Relaxed structures: FeCuO

In FeCuO, every O atom was replaced by N or S. Each began in the structure of FeCuO, and the atoms and the lattice relaxed within its symmetry.

FeCuS (P4/nmm), relaxed in r2SCAN (our DFT code):
{"group": "P4/nmm", "origin": 2, "cell": {"a": 2.73, "c": 10.456}, "sites": [["Cu", "2c", 0.25, 0.25, 0.9279], ["Fe", "2c", 0.25, 0.25, 0.2399], ["S", "2c", 0.25, 0.25, 0.6569]]}

FeCuS (P4/nmm), relaxed in MS-PBEl (VASP):
{"group": "P4/nmm", "origin": 2, "cell": {"a": 2.703, "c": 11.052}, "sites": [["Cu", "2c", 0.25, 0.25, 0.9291], ["Fe", "2c", 0.25, 0.25, 0.2293], ["S", "2c", 0.25, 0.25, 0.6694]]}

FeCuS (P4/nmm), relaxed in MS-B86bl (VASP):
{"group": "P4/nmm", "origin": 2, "cell": {"a": 2.704, "c": 11.11}, "sites": [["Cu", "2c", 0.25, 0.25, 0.9293], ["Fe", "2c", 0.25, 0.25, 0.2283], ["S", "2c", 0.25, 0.25, 0.6709]]}

FeCuS (P4/nmm), relaxed in HSE06 (our DFT code):
{"group": "P4/nmm", "origin": 2, "cell": {"a": 2.697, "c": 10.837}, "sites": [["Cu", "2c", 0.25, 0.25, 0.9247], ["Fe", "2c", 0.25, 0.25, 0.2414], ["S", "2c", 0.25, 0.25, 0.661]]}

FeCuS (P4/nmm), relaxed in LDA (CP2K):
{"group": "P4/nmm", "origin": 2, "cell": {"a": 2.683, "c": 10.152}, "sites": [["Cu", "2c", 0.25, 0.25, 0.9253], ["Fe", "2c", 0.25, 0.25, 0.2456], ["S", "2c", 0.25, 0.25, 0.6466]]}
